Relaxed structures: Ti

In pure Ti, one Ti atom in 36 (14-fold site) was replaced by Ni or Pt. All runs used one cell of 36 atoms, in which the atoms and the lattice relaxed.

Ti (P6/mmm), relaxed in HSE12:
{"group": "P6/mmm", "cell": {"a": 4.565, "c": 2.808}, "sites": [["Ti", "1a", 0, 0, 0], ["Ti", "2d", "1/3", "2/3", 0.5]]}

Ni substituting for Ti (14-fold site) in Ti (P6/mmm), 1 in 36, relaxed in r2SCAN:
{"group": "P6/mmm", "cell": {"a": 9.106, "c": 8.394}, "sites": [["Ni", "1a", 0, 0, 0], ["Ti", "2d", "1/3", "2/3", 0.5], ["Ti", "2e", 0, 0, 0.3344], ["Ti", "3f", 0, 0.5, 0], ["Ti", "4h", "1/3", "2/3", 0.1658], ["Ti", "6i", 0, 0.5, 0.3328], ["Ti", "6m", 0.1656, 0.3311, 0.5], ["Ti", "12o", 0.1656, 0.3311, 0.1627]]}

Ni substituting for Ti (14-fold site) in Ti (P6/mmm), 1 in 36, relaxed in PBEsol:
{"group": "P6/mmm", "cell": {"a": 9.004, "c": 8.317}, "sites": [["Ni", "1a", 0, 0, 0], ["Ti", "2d", "1/3", "2/3", 0.5], ["Ti", "2e", 0, 0, 0.3341], ["Ti", "3f", 0, 0.5, 0], ["Ti", "4h", "1/3", "2/3", 0.1656], ["Ti", "6i", 0, 0.5, 0.3327], ["Ti", "6m", 0.1656, 0.3312, 0.5], ["Ti", "12o", 0.1655, 0.3309, 0.1629]]}

Ni substituting for Ti (14-fold site) in Ti (P6/mmm), 1 in 36, relaxed in HSE06:
{"group": "P6/mmm", "cell": {"a": 9.102, "c": 8.366}, "sites": [["Ni", "1a", 0, 0, 0], ["Ti", "2d", "1/3", "2/3", 0.5], ["Ti", "2e", 0, 0, 0.3356], ["Ti", "3f", 0, 0.5, 0], ["Ti", "4h", "1/3", "2/3", 0.1661], ["Ti", "6i", 0, 0.5, 0.3329], ["Ti", "6m", 0.1654, 0.3309, 0.5], ["Ti", "12o", 0.1662, 0.3324, 0.1623]]}

Pt substituting for Ti (14-fold site) in Ti (P6/mmm), 1 in 36, relaxed in r2SCAN:
{"group": "P6/mmm", "cell": {"a": 9.133, "c": 8.386}, "sites": [["Pt", "1a", 0, 0, 0], ["Ti", "2d", "1/3", "2/3", 0.5], ["Ti", "2e", 0, 0, 0.336], ["Ti", "3f", 0, 0.5, 0], ["Ti", "4h", "1/3", "2/3", 0.1659], ["Ti", "6i", 0, 0.5, 0.3329], ["Ti", "6m", 0.1657, 0.3313, 0.5], ["Ti", "12o", 0.1665, 0.333, 0.1627]]}

Pt substituting for Ti (14-fold site) in Ti (P6/mmm), 1 in 36, relaxed in PBEsol:
{"group": "P6/mmm", "cell": {"a": 9.032, "c": 8.311}, "sites": [["Pt", "1a", 0, 0, 0], ["Ti", "2d", "1/3", "2/3", 0.5], ["Ti", "2e", 0, 0, 0.3361], ["Ti", "3f", 0, 0.5, 0], ["Ti", "4h", "1/3", "2/3", 0.1657], ["Ti", "6i", 0, 0.5, 0.3329], ["Ti", "6m", 0.1657, 0.3314, 0.5], ["Ti", "12o", 0.1664, 0.3328, 0.163]]}

Pt substituting for Ti (14-fold site) in Ti (P6/mmm), 1 in 36, relaxed in HSE06:
{"group": "P6/mmm", "cell": {"a": 9.125, "c": 8.355}, "sites": [["Pt", "1a", 0, 0, 0], ["Ti", "2d", "1/3", "2/3", 0.5], ["Ti", "2e", 0, 0, 0.3364], ["Ti", "3f", 0, 0.5, 0], ["Ti", "4h", "1/3", "2/3", 0.1662], ["Ti", "6i", 0, 0.5, 0.333], ["Ti", "6m", 0.1656, 0.3312, 0.5], ["Ti", "12o", 0.167, 0.3339, 0.1619]]}

Pt substituting for Ti (14-fold site) in Ti (P6/mmm), 1 in 36, relaxed in HSE12:
{"group": "P6/mmm", "cell": {"a": 9.128, "c": 8.338}, "sites": [["Pt", "1a", 0, 0, 0], ["Ti", "2d", "1/3", "2/3", 0.5], ["Ti", "2e", 0, 0, 0.3362], ["Ti", "3f", 0, 0.5, 0], ["Ti", "4h", "1/3", "2/3", 0.1663], ["Ti", "6i", 0, 0.5, 0.3327], ["Ti", "6m", 0.1656, 0.3313, 0.5], ["Ti", "12o", 0.1671, 0.3341, 0.1615]]}
